Relaxed structures: TaNbO5

In TaNbO5, one Ta atom in 4 was replaced by Hf or Re. All runs used one cell of 28 atoms, in which the atoms and the lattice relaxed.

Re substituting for Ta in TaNbO5 (Cc), 1 in 4, spin-polarized, relaxed in HSE06:
28
Lattice="-0.0294 -6.4339 0.0492 0.5402 3.1668 6.7616 -8.2595 -0.0378 -0.1081" pbc="T T T"
Ta -4.139 -3.128 0.005
Re -0.052 -6.397 0.086
O -0.391 -4.511 0.442
O -4.608 -1.333 0.446
O -6.728 0.215 0.989
O -2.539 -2.956 1.068
Nb -0.652 -2.898 1.199
Nb -4.835 0.381 1.176
O -0.962 -0.614 1.736
O -5.109 -3.892 1.782
O -7.728 -3.045 2.527
O -3.624 0.165 2.543
O -1.678 -4.569 3.312
O -5.804 -1.361 3.33
Ta -5.979 -3.323 3.384
Ta -1.832 -0.117 3.379
O -2.292 -1.942 3.848
O -6.405 1.273 3.801
O -4.377 -3.567 4.472
O -0.265 -0.342 4.457
Nb -6.654 -0.334 4.646
Nb -2.507 -3.584 4.658
O -2.785 0.556 5.14
O -6.959 -2.711 5.178
O -1.227 -3.493 6.018
O -5.381 -0.314 5.983
O -7.527 1.184 6.467
O -3.425 -1.996 6.63

Re substituting for Ta in TaNbO5 (Cc), 1 in 4, spin-polarized, relaxed in PBEsol:
28
Lattice="-0.0194 -6.3458 0.0317 0.6183 3.1402 6.7207 -8.3286 -0.0251 -0.203" pbc="T T T"
Ta -4.175 -3.142 -0.045
Re -0.023 0.008 0.032
O -4.642 -1.353 0.412
O -0.395 -4.5 0.48
O -6.788 0.171 0.857
O -2.566 -2.95 1.002
Nb -0.676 -2.866 1.235
Nb -4.894 0.341 1.196
O -5.126 -3.873 1.67
O -0.938 -0.64 1.698
O -7.726 -2.967 2.403
O -3.574 0.175 2.488
O -5.796 -1.227 3.139
O -1.634 -4.408 3.229
Ta -5.982 -3.186 3.268
Ta -1.797 -0.044 3.345
O -6.426 1.312 3.696
O -2.267 -1.866 3.826
O -4.381 -3.471 4.345
O -0.223 -0.309 4.417
Nb -6.679 -0.285 4.568
Nb -2.516 -3.501 4.657
O -6.933 -2.594 5.012
O -2.74 0.625 5.055
O -5.324 -0.312 5.845
O -1.109 -3.429 5.938
O -7.507 1.139 6.298
O -3.373 -2.043 6.506

Re substituting for Ta in TaNbO5 (Cc), 1 in 4, spin-polarized, relaxed in r2SCAN:
28
Lattice="-0.0243 -6.4027 0.0374 0.5888 3.163 6.7437 -8.3044 -0.0315 -0.1665" pbc="T T T"
Ta -4.161 -3.141 -0.027
Re -0.044 -6.384 0.072
O -4.637 -1.344 0.41
O -0.401 -4.513 0.453
O -6.77 0.205 0.925
O -2.566 -2.948 1.038
Nb -0.669 -2.896 1.228
Nb -4.868 0.36 1.18
O -5.119 -3.884 1.716
O -0.949 -0.63 1.718
O -7.734 -3.008 2.467
O -3.599 0.175 2.513
O -5.796 -1.296 3.218
O -1.65 -4.494 3.254
Ta -5.981 -3.259 3.317
Ta -1.809 -0.076 3.36
O -6.419 1.296 3.736
O -2.28 -1.906 3.821
O -4.384 -3.529 4.408
O -0.243 -0.327 4.439
Nb -6.668 -0.311 4.599
Nb -2.508 -3.544 4.651
O -6.942 -2.648 5.083
O -2.757 0.593 5.093
O -5.349 -0.318 5.909
O -1.159 -3.474 5.973
O -7.516 1.16 6.381
O -3.385 -2.019 6.557
